Relaxed structures: InGa3Al2N6

Biaxial strain was applied to InGa3Al2N6 in the (001) plane. Positive strain is tensile. Indices refer to the conventional cell of the ordered crystal (Cm). The atoms and the rest of the lattice relaxed, so that the only stress is the imposed one.

InGa3Al2N6 (Cm), -0.5% biaxial strain in the (001) plane, relaxed in PBE (VASP):
{"group": "Cm", "cell": {"a": 11.906, "b": 3.223, "c": 7.739, "beta": 104.87}, "sites": [["Al", "2a", 0.2801, 0.5, 0.5472], ["Al", "2a", 0.3907, 0, 0.2824], ["Ga", "2a", 0.0531, 0, 0.6031], ["Ga", "2a", 0.1087, 0, 0.2312], ["Ga", "2a", 0.4458, 0, 0.8892], ["In", "2a", 0.2225, 0.5, 0.9413], ["N", "2a", 0.09, 0.5, 0.0812], ["N", "2a", 0.1516, 0.5, 0.656], ["N", "2a", 0.2674, 0, 0.4053], ["N", "2a", 0.3351, 0, 0.0333], ["N", "2a", 0.4268, 0.5, 0.7317], ["N", "2a", 0.4783, 0.5, 0.3482]]}

InGa3Al2N6 (Cm), +0.5% biaxial strain in the (001) plane, relaxed in PBE (VASP):
{"group": "Cm", "cell": {"a": 12.026, "b": 3.256, "c": 7.688, "beta": 105.04}, "sites": [["Al", "2a", 0.28, 0.5, 0.5472], ["Al", "2a", 0.391, 0, 0.283], ["Ga", "2a", 0.0535, 0, 0.6039], ["Ga", "2a", 0.1085, 0, 0.2313], ["Ga", "2a", 0.4457, 0, 0.889], ["In", "2a", 0.2231, 0.5, 0.943], ["N", "2a", 0.09, 0.5, 0.0814], ["N", "2a", 0.1512, 0.5, 0.655], ["N", "2a", 0.2676, 0, 0.4055], ["N", "2a", 0.3346, 0, 0.032], ["N", "2a", 0.427, 0.5, 0.7317], ["N", "2a", 0.4779, 0.5, 0.3472]]}

InGa3Al2N6 (Cm), +1% biaxial strain in the (001) plane, relaxed in PBE (VASP):
{"group": "Cm", "cell": {"a": 12.086, "b": 3.272, "c": 7.663, "beta": 105.13}, "sites": [["Al", "2a", 0.28, 0.5, 0.5471], ["Al", "2a", 0.3912, 0, 0.2833], ["Ga", "2a", 0.0537, 0, 0.6042], ["Ga", "2a", 0.1084, 0, 0.2313], ["Ga", "2a", 0.4456, 0, 0.8889], ["In", "2a", 0.2234, 0.5, 0.9438], ["N", "2a", 0.0901, 0.5, 0.0815], ["N", "2a", 0.151, 0.5, 0.6545], ["N", "2a", 0.2677, 0, 0.4056], ["N", "2a", 0.3343, 0, 0.0313], ["N", "2a", 0.4271, 0.5, 0.7317], ["N", "2a", 0.4776, 0.5, 0.3467]]}

InGa3Al2N6 (Cm), +1% biaxial strain in the (001) plane, other dimensions held, relaxed in PBE (VASP):
{"group": "Cm", "cell": {"a": 12.086, "b": 3.272, "c": 7.718, "beta": 105.1}, "sites": [["Al", "2a", 0.2799, 0.5, 0.5472], ["Al", "2a", 0.391, 0, 0.283], ["Ga", "2a", 0.0535, 0, 0.6038], ["Ga", "2a", 0.1084, 0, 0.2311], ["Ga", "2a", 0.4456, 0, 0.8891], ["In", "2a", 0.2233, 0.5, 0.9432], ["N", "2a", 0.0901, 0.5, 0.0813], ["N", "2a", 0.1512, 0.5, 0.6551], ["N", "2a", 0.2676, 0, 0.4055], ["N", "2a", 0.3345, 0, 0.0319], ["N", "2a", 0.427, 0.5, 0.7317], ["N", "2a", 0.4779, 0.5, 0.347]]}
